Relaxed structures: Ti2GaN

In Ti2GaN, one Ga atom in 8 was replaced by Si, Fe or Zn. All runs used one cell of 32 atoms, in which the atoms and the lattice relaxed.

Ti2GaN (P63/mmc), relaxed in PBEsol:
{"group": "P6_3/mmc", "cell": {"a": 2.976, "c": 13.207}, "sites": [["Ga", "2c", "1/3", "2/3", 0.25], ["N", "2a", 0, 0, 0], ["Ti", "4f", "1/3", "2/3", 0.5865]]}

Si substituting for Ga in Ti2GaN (P63/mmc), 1 in 8, relaxed in PBEsol:
{"group": "P-6m2", "cell": {"a": 5.945, "c": 13.15}, "sites": [["Ga", "1f", "2/3", "1/3", 0.5], ["Ga", "3j", 0.5027, 0.0053, 0], ["Ga", "3k", 0.1671, 0.3342, 0.5], ["N", "2h", "1/3", "2/3", 0.2485], ["N", "6n", 0.3324, 0.1662, 0.2492], ["Si", "1a", 0, 0, 0], ["Ti", "2g", 0, 0, 0.336], ["Ti", "2i", "2/3", "1/3", 0.1633], ["Ti", "6n", 0.0006, 0.5003, 0.3356], ["Ti", "6n", 0.1659, 0.3318, 0.1608]]}

Si substituting for Ga in Ti2GaN (P63/mmc), 1 in 8, relaxed in r2SCAN:
{"group": "P-6m2", "cell": {"a": 5.982, "c": 13.221}, "sites": [["Ga", "1f", "2/3", "1/3", 0.5], ["Ga", "3j", 0.5031, 0.0061, 0], ["Ga", "3k", 0.1672, 0.3345, 0.5], ["N", "2h", "1/3", "2/3", 0.2485], ["N", "6n", 0.3323, 0.1661, 0.2493], ["Si", "1a", 0, 0, 0], ["Ti", "2g", 0, 0, 0.3365], ["Ti", "2i", "2/3", "1/3", 0.163], ["Ti", "6n", 0.0007, 0.5004, 0.3361], ["Ti", "6n", 0.1659, 0.3317, 0.1601]]}

Fe substituting for Ga in Ti2GaN (P63/mmc), 1 in 8, spin-polarized, relaxed in PBEsol:
{"group": "P-6m2", "cell": {"a": 5.943, "c": 13.157}, "sites": [["Fe", "1a", 0, 0, 0], ["Ga", "1f", "2/3", "1/3", 0.5], ["Ga", "3j", 0.5019, 0.0038, 0], ["Ga", "3k", 0.167, 0.334, 0.5], ["N", "2h", "1/3", "2/3", 0.2485], ["N", "6n", 0.334, 0.167, 0.2493], ["Ti", "2g", 0, 0, 0.3361], ["Ti", "2i", "2/3", "1/3", 0.1636], ["Ti", "6n", 0.0003, 0.5001, 0.336], ["Ti", "6n", 0.1644, 0.3289, 0.1619]]}

Fe substituting for Ga in Ti2GaN (P63/mmc), 1 in 8, spin-polarized, relaxed in r2SCAN:
{"group": "P-6m2", "cell": {"a": 5.985, "c": 13.26}, "sites": [["Fe", "1a", 0, 0, 0], ["Ga", "1f", "2/3", "1/3", 0.5], ["Ga", "3j", 0.0002, 0.5001, 0], ["Ga", "3k", 0.1669, 0.3339, 0.5], ["N", "2h", "1/3", "2/3", 0.2493], ["N", "6n", 0.3342, 0.1671, 0.2498], ["Ti", "2g", 0, 0, 0.3368], ["Ti", "2i", "2/3", "1/3", 0.163], ["Ti", "6n", 0.1649, 0.3299, 0.1629], ["Ti", "6n", 0.5, 0.0001, 0.3369]]}

Zn substituting for Ga in Ti2GaN (P63/mmc), 1 in 8, relaxed in PBEsol:
{"group": "P-6m2", "cell": {"a": 5.958, "c": 13.19}, "sites": [["Ga", "1f", "2/3", "1/3", 0.5], ["Ga", "3j", 0.0001, 0.5001, 0], ["Ga", "3k", 0.1665, 0.3329, 0.5], ["N", "2h", "1/3", "2/3", 0.2494], ["N", "6n", 0.3339, 0.1669, 0.25], ["Ti", "2g", 0, 0, 0.3362], ["Ti", "2i", "2/3", "1/3", 0.1637], ["Ti", "6n", 0.0001, 0.5, 0.3366], ["Ti", "6n", 0.1663, 0.3326, 0.1642], ["Zn", "1a", 0, 0, 0]]}

Zn substituting for Ga in Ti2GaN (P63/mmc), 1 in 8, relaxed in r2SCAN:
{"group": "P-6m2", "cell": {"a": 5.994, "c": 13.27}, "sites": [["Ga", "1f", "2/3", "1/3", 0.5], ["Ga", "3j", 0.0006, 0.5003, 0], ["Ga", "3k", 0.1665, 0.333, 0.5], ["N", "2h", "1/3", "2/3", 0.2493], ["N", "6n", 0.334, 0.167, 0.25], ["Ti", "2g", 0, 0, 0.3367], ["Ti", "2i", "2/3", "1/3", 0.1631], ["Ti", "6n", 0.0001, 0.5, 0.3371], ["Ti", "6n", 0.1662, 0.3324, 0.1638], ["Zn", "1a", 0, 0, 0]]}
